Relaxed structures: SrHfO3

In SrHfO3 at 3 GPa, every Hf atom was replaced by Ti, Zr or Sn. Each began in the structure of SrHfO3, and the atoms and the lattice relaxed at 3 GPa within its symmetry.

SrTiO3 (Pm-3m), at 3 GPa, relaxed in PBE (VASP):
{"group": "Pm-3m", "cell": {"a": 3.919}, "sites": [["O", "3c", 0, 0.5, 0.5], ["Sr", "1a", 0, 0, 0], ["Ti", "1b", 0.5, 0.5, 0.5]]}

SrZrO3 (Pm-3m), at 3 GPa, relaxed in PBE (VASP):
{"group": "Pm-3m", "cell": {"a": 4.149}, "sites": [["O", "3c", 0, 0.5, 0.5], ["Sr", "1a", 0, 0, 0], ["Zr", "1b", 0.5, 0.5, 0.5]]}

SrSnO3 (Pm-3m), at 3 GPa, relaxed in PBE (VASP):
{"group": "Pm-3m", "cell": {"a": 4.084}, "sites": [["O", "3c", 0, 0.5, 0.5], ["Sn", "1b", 0.5, 0.5, 0.5], ["Sr", "1a", 0, 0, 0]]}
